Relaxed structures: SnGe2N4

In SnGe2N4, every Sn atom was replaced by Si, Ti or Zr. Each began in the structure of SnGe2N4, and the atoms and the lattice relaxed within its symmetry.

SiGe2N4 (R3m), relaxed in PBE (GPAW):
{"group": "R3m", "cell": {"a": 5.766, "c": 14.109}, "sites": [["Ge", "3a", 0, 0, 0.5011], ["Ge", "9b", 0.1667, 0.3334, 0.7084], ["N", "3a", 0, 0, 0.1205], ["N", "3a", 0, 0, 0.6342], ["N", "9b", 0.0161, 0.508, 0.6229], ["N", "9b", 0.181, 0.3619, 0.4591], ["Si", "3a", 0, 0, 0.2486], ["Si", "3a", 0, 0, 0.8747]]}

TiGe2N4 (R3m), relaxed in PBE (GPAW):
{"group": "R3m", "cell": {"a": 5.942, "c": 14.608}, "sites": [["Ge", "3a", 0, 0, 0.4974], ["Ge", "9b", 0.1667, 0.3334, 0.709], ["N", "3a", 0, 0, 0.1122], ["N", "3a", 0, 0, 0.6343], ["N", "9b", 0.0156, 0.5078, 0.6282], ["N", "9b", 0.176, 0.352, 0.4553], ["Ti", "3a", 0, 0, 0.2494], ["Ti", "3a", 0, 0, 0.8794]]}

ZrGe2N4 (R3m), relaxed in PBE (GPAW) (doubtful):
{"group": "R3m", "cell": {"a": 6.084, "c": 15.246}, "sites": [["Ge", "3a", 0, 0, 0.5075], ["Ge", "9b", 0.0064, 0.5032, 0.6261], ["N", "3a", 0, 0, 0.3611], ["N", "3a", 0, 0, 0.891], ["N", "9b", 0.0088, 0.5044, 0.8793], ["N", "9b", 0.1776, 0.3552, 0.6992], ["Zr", "3a", 0, 0, 0.1264], ["Zr", "3a", 0, 0, 0.7501]]}

TiGe2N4 (R3m), held on the lattice of SnGe2N4, relaxed in PBE (GPAW):
{"group": "R3m", "cell": {"a": 6.064, "c": 15.017}, "sites": [["Ge", "3a", 0, 0, 0.4961], ["Ge", "9b", 0.0011, 0.5006, 0.3764], ["N", "3a", 0, 0, 0.1108], ["N", "3a", 0, 0, 0.6357], ["N", "9b", 0.0149, 0.5075, 0.6271], ["N", "9b", 0.177, 0.354, 0.455], ["Ti", "3a", 0, 0, 0.2491], ["Ti", "3a", 0, 0, 0.8826]]}
